Crystal record: Li14MnCuO9 (P3)

This crystal was derived from Li14Mn2O9 (P-3) by replacing 50% of the Mn by Cu in an ordered pattern.

r2SCAN: meta-GGA DFT (our DFT code), gave the structure
PBEsol: plane-wave DFT (our DFT code), relaxed for itself
PET-OMat-S: machine-learned potential, relaxed for itself

Computing times, on virtual CPUs of a shared AMD EPYC server
Method | k-points | One run
r2SCAN (our DFT code) | 7×7×4 | 5.2 min on 1 CPU
r2SCAN (VASP) | 7×7×4 | not given
PBEsol (our DFT code) | 7×7×4 | 2.5 min on 1 CPU
r2SCAN (our DFT code, second run) | 7×7×4 | 3 min on 1 CPU
HSE12s (our DFT code) | 7×7×4 | 2.3 min on 16 CPUs
HSE06 (our DFT code) | 7×7×4 | 2 min on 16 CPUs
PET-OMat-S | n/a | under 1 s on 1 CPU
PBEsol+DMFT (w2dynamics) | 8×8×4 | not given
One run is the wall time to compute the 25-atom cell from scratch, at fixed geometry with those k-points, plus any analysis of its bands, orbitals and charges, which differs between methods. DMFT's k-points and times are for primitive cells, which can have fewer atoms, and one run covers its bands and all the iterations of its loop.

r2SCAN tends to overstate a metal's moments. The formation energy's elemental references include antiferromagnetic fcc Mn. The spins were started parallel, and another order may lie lower. A review of the runs doubts the formation energy, band gap and spin moment per atom from r2SCAN (our DFT code) and r2SCAN (our DFT code, second run), as the run may have ended in a false, metastable or unconverged electronic or spin state.

data_Li14MnCuO9
_symmetry_space_group_name_H-M 'P3'
_symmetry_Int_Tables_number 143
_cell_length_a 5.745
_cell_length_b 5.745
_cell_length_c 7.939
_cell_angle_alpha 90
_cell_angle_beta 90
_cell_angle_gamma 120
loop_
_atom_site_label
_atom_site_fract_x
_atom_site_fract_y
_atom_site_fract_z
Li1 0 0 0.2582
Li2 0 0 0.7437
Li3 0.2959 0.3551 0.9106
Li4 0.3593 0.0402 0.0981
Li5 0.0605 0.368 0.5817
Li6 0.3741 0.321 0.4055
O1 0 0 0.9984
O2 0.3333 0.6667 0.0076
O3 0.6667 0.3333 0.9857
O4 0.0181 0.3281 0.3424
O5 0.3359 0.3086 0.6612
Cu1 0.3333 0.6667 0.2596
Mn1 0.6667 0.3333 0.7481

At 0 K, PET-OMat-S finds no imaginary vibration at the zone centre. Its r2SCAN energy of mixing from Li14Mn2O9 and Li14Cu2O9 in the P-3 structure is −5 meV/atom.

Property | r2SCAN | PBEsol | PET-OMat-S
Formation energy (eV/atom) | −1.827 | −1.694 | n/a
Spin moment per atom (μB) | 0.20 | 0.16 | n/a
Volume per atom (Å³) | 9.08 | 9.05 | 9.44
Bulk modulus (GPa) | n/a | n/a | 78

It has no band gap in r2SCAN, and the states at the Fermi level are mainly Cu d, O p and Mn d. Dynamical mean-field theory (PBEsol+DMFT in w2dynamics; U = 6.8 eV and J = 0.76 eV on Mn d; a static U of 8 eV on O p) describes the paramagnet at 600 K. Such results depend on U and J, and some true Mott insulators stay metals. The paramagnet is a metal whose carriers scatter off the localised d electrons of Mn, so no mass enhancement is given. It has unscreened d moments of up to 4.7 μB.